Relaxed structures: ScGaN2

Biaxial strain was applied to ScGaN2 in the (001) plane. Positive strain is tensile. The atoms and the rest of the lattice relaxed, so that the only stress is the imposed one.

ScGaN2 (P4/mmm), unstable to distortion according to a learned potential, relaxed in PBE (ABINIT):
{"group": "P4/mmm", "cell": {"a": 3.116, "c": 4.438}, "sites": [["Ga", "1d", 0.5, 0.5, 0.5], ["N", "1b", 0, 0, 0.5], ["N", "1c", 0.5, 0.5, 0], ["Sc", "1a", 0, 0, 0]]}

ScGaN2 (P4/mmm), +1.5% biaxial strain in the (001) plane, relaxed in PBE (ABINIT):
{"group": "P4/mmm", "cell": {"a": 3.163, "c": 4.386}, "sites": [["Ga", "1d", 0.5, 0.5, 0.5], ["N", "1b", 0, 0, 0.5], ["N", "1c", 0.5, 0.5, 0], ["Sc", "1a", 0, 0, 0]]}

ScGaN2 (P4/mmm), +1.5% biaxial strain in the (001) plane, relaxed in PBEsol (VASP):
{"group": "P4/mmm", "cell": {"a": 3.131, "c": 4.346}, "sites": [["Ga", "1d", 0.5, 0.5, 0.5], ["N", "1b", 0, 0, 0.5], ["N", "1c", 0.5, 0.5, 0], ["Sc", "1a", 0, 0, 0]]}

ScGaN2 (P4/mmm), +3% biaxial strain in the (001) plane, relaxed in PBE (ABINIT):
{"group": "P4/mmm", "cell": {"a": 3.209, "c": 4.338}, "sites": [["Ga", "1d", 0.5, 0.5, 0.5], ["N", "1b", 0, 0, 0.5], ["N", "1c", 0.5, 0.5, 0], ["Sc", "1a", 0, 0, 0]]}

ScGaN2 (P4/mmm), +3% biaxial strain in the (001) plane, relaxed in PBEsol (VASP):
{"group": "P4/mmm", "cell": {"a": 3.178, "c": 4.302}, "sites": [["Ga", "1d", 0.5, 0.5, 0.5], ["N", "1b", 0, 0, 0.5], ["N", "1c", 0.5, 0.5, 0], ["Sc", "1a", 0, 0, 0]]}

ScGaN2 (P4/mmm), +4.5% biaxial strain in the (001) plane, relaxed in PBE (ABINIT):
{"group": "P4/mmm", "cell": {"a": 3.256, "c": 4.294}, "sites": [["Ga", "1d", 0.5, 0.5, 0.5], ["N", "1b", 0, 0, 0.5], ["N", "1c", 0.5, 0.5, 0], ["Sc", "1a", 0, 0, 0]]}

ScGaN2 (P4/mmm), +4.5% biaxial strain in the (001) plane, relaxed in PBEsol (VASP):
{"group": "P4/mmm", "cell": {"a": 3.224, "c": 4.26}, "sites": [["Ga", "1d", 0.5, 0.5, 0.5], ["N", "1b", 0, 0, 0.5], ["N", "1c", 0.5, 0.5, 0], ["Sc", "1a", 0, 0, 0]]}

ScGaN2 (P4/mmm), +4.5% biaxial strain in the (001) plane, relaxed in r2SCAN (VASP):
{"group": "P4/mmm", "cell": {"a": 3.241, "c": 4.269}, "sites": [["Ga", "1d", 0.5, 0.5, 0.5], ["N", "1b", 0, 0, 0.5], ["N", "1c", 0.5, 0.5, 0], ["Sc", "1a", 0, 0, 0]]}

ScGaN2 (P4/mmm), +4.5% biaxial strain in the (001) plane, other dimensions held, relaxed in PBE (ABINIT):
{"group": "P4/mmm", "cell": {"a": 3.256, "c": 4.438}, "sites": [["Ga", "1d", 0.5, 0.5, 0.5], ["N", "1b", 0, 0, 0.5], ["N", "1c", 0.5, 0.5, 0], ["Sc", "1a", 0, 0, 0]]}

ScGaN2 (P4/mmm), +4.5% biaxial strain in the (001) plane, other dimensions held, relaxed in PBEsol (VASP):
{"group": "P4/mmm", "cell": {"a": 3.224, "c": 4.396}, "sites": [["Ga", "1d", 0.5, 0.5, 0.5], ["N", "1b", 0, 0, 0.5], ["N", "1c", 0.5, 0.5, 0], ["Sc", "1a", 0, 0, 0]]}
